In5GaAlP7 (R3m)

The starting structure is that of InP (F-43m), with 1/7 of the In replaced by Ga and 1/7 of the In replaced by Al in one ordered arrangement.

Method
VASP relaxed the cell in r2SCAN, with PBE PAW potentials (Al, P, Ga_d, In_d), a 450 eV cutoff, Gaussian smearing of 0.02 eV. That geometry also served for the hybrid HSE06 (VASP). A copy was also relaxed with PBEsol (VASP).

Computing times, on virtual CPUs of a shared Intel Xeon server
Method | k-points | One run
r2SCAN (VASP) | 7×7×7 | 3.8 min on 6 CPUs
PBEsol (VASP) | 7×7×7 | 3.2 min on 4 CPUs
HSE06 (VASP) | 4×4×4 | 24 min on 16 CPUs
One run is the wall time to compute the 14-atom cell from scratch, at fixed geometry with those k-points, plus any analysis of its bands, orbitals and charges, which differs between methods.

The formation energy's elemental references include orthorhombic P.

Structure
The crystal is trigonal (R3m). Its primitive cell in POSCAR format:
In5GaAlP7
1.0
4.0841 0 0
2.0421 3.537 0
0 -2.358 23.4036
Al P Ga In
1 7 1 5
Direct
0.5702 0.8595 0.2893
0.9629 0.0742 0.1113
0.2467 0.5065 0.2598
0.5367 0.9266 0.3899
0.8207 0.3587 0.538
0.1103 0.7794 0.6691
0.3946 0.2109 0.8163
0.6787 0.6425 0.9638
0.1439 0.7123 0.5684
0.9992 0.0017 0.0025
0.2833 0.4334 0.1502
0.8571 0.2858 0.4288
0.4308 0.1384 0.7075
0.715 0.57 0.855

Properties
Band gap (eV): r2SCAN gives 1.02, HSE06 gives 1.47, PBEsol gives 0.61
Formation energy (eV/atom): r2SCAN gives −0.416, PBEsol gives −0.260
Volume per atom (Å³): r2SCAN gives 24.15, PBEsol gives 23.89
Harmonic-mean electron mass (m_e): r2SCAN gives 0.127, PBEsol gives 0.088

In r2SCAN the gap is direct; the valence edge is mainly P p; the conduction edge is mainly Ga s and P s.

Stability
At 0 K, the machine-learned potential PET-OMat-S finds no imaginary vibration in a supercell of 56 atoms.